Relaxed structures: V2CN

Films of V2CN with (110) faces were cut to different thicknesses. Each has the bulk's composition, and bare surfaces. Indices refer to the conventional cell of the ordered crystal (P4/mmm). On the cubic axes of the simpler crystal in which C and N aren't told apart, (110) is of the type {100}. The in-plane lattice was held at the bulk's, and all atoms relaxed.

V2CN (P4/mmm), relaxed in PBE (GPAW):
{"group": "P4/mmm", "cell": {"a": 2.928, "c": 4.16}, "sites": [["C", "1a", 0, 0, 0], ["N", "1d", 0.5, 0.5, 0.5], ["V", "1b", 0, 0, 0.5], ["V", "1c", 0.5, 0.5, 0]]}

The (110) surface of V2CN (P4/mmm), 4.1 Å film, relaxed in PBE (GPAW):
8
Lattice="4.1604 0 0 0 4.1407 0 0 0 15.0655" pbc="T T F"
C 0 2.07 6.433
N 2.08 0 6.475
V 0 0 6.598
V 2.08 2.07 6.627
V 2.08 0 8.438
V 0 2.07 8.467
C 0 0 8.633
N 2.08 2.07 8.59

The (110) surface of V2CN (P4/mmm), 4.1 Å film, relaxed in LDA (CP2K):
8
Lattice="4.0758 0 0 0 4.0621 0 0 0 15.0655" pbc="T T F"
N 2.038 0 6.517
C 0 2.031 6.488
V 0 0 6.6
V 2.038 2.031 6.635
V 2.038 0 8.431
V 0 2.031 8.466
N 2.038 2.031 8.549
C 0 0 8.578

The (110) surface of V2CN (P4/mmm), 6.2 Å film, relaxed in PBE (GPAW):
12
Lattice="4.1604 0 0 0 4.1407 0 0 0 17.1309" pbc="T T F"
C 0 2.07 6.386
N 2.08 0 6.459
V 0 0 6.628
V 2.08 2.07 6.652
C 0 0 8.565
V 2.08 0 8.565
V 0 2.07 8.565
N 2.08 2.07 8.565
V 0 0 10.503
V 2.08 2.07 10.479
N 2.08 0 10.672
C 0 2.07 10.745

The (110) surface of V2CN (P4/mmm), 6.2 Å film, relaxed in LDA (CP2K):
12
Lattice="4.0758 0 0 0 4.0621 0 0 0 17.1309" pbc="T T F"
C 0 2.031 6.436
N 2.038 0 6.504
V 0 0 6.657
V 2.038 2.031 6.685
C 0 0 8.565
V 2.038 0 8.565
V 0 2.031 8.565
N 2.038 2.031 8.565
V 2.038 2.031 10.446
V 0 0 10.474
N 2.038 0 10.627
C 0 2.031 10.695

The (110) surface of V2CN (P4/mmm), 8.3 Å film, relaxed in PBE (GPAW):
16
Lattice="4.1604 0 0 0 4.1407 0 0 0 19.1964" pbc="T T F"
N 2.08 0 6.432
C 0 2.07 6.38
V 0 0 6.587
V 2.08 2.07 6.621
C 0 0 8.532
V 2.08 0 8.477
V 0 2.07 8.579
N 2.08 2.07 8.566
V 0 0 10.618
N 2.08 0 10.631
C 0 2.07 10.665
V 2.08 2.07 10.72
V 2.08 0 12.575
V 0 2.07 12.609
C 0 0 12.816
N 2.08 2.07 12.765

The (110) surface of V2CN (P4/mmm), 8.3 Å film, relaxed in LDA (CP2K):
16
Lattice="4.0758 0 0 0 4.0621 0 0 0 19.1964" pbc="T T F"
C 0 2.031 6.444
N 2.038 0 6.525
V 0 0 6.648
V 2.038 2.031 6.684
V 2.038 0 8.541
C 0 0 8.551
V 0 2.031 8.611
N 2.038 2.031 8.579
V 0 0 10.585
N 2.038 0 10.618
C 0 2.031 10.646
V 2.038 2.031 10.656
V 2.038 0 12.512
V 0 2.031 12.549
N 2.038 2.031 12.671
C 0 0 12.752
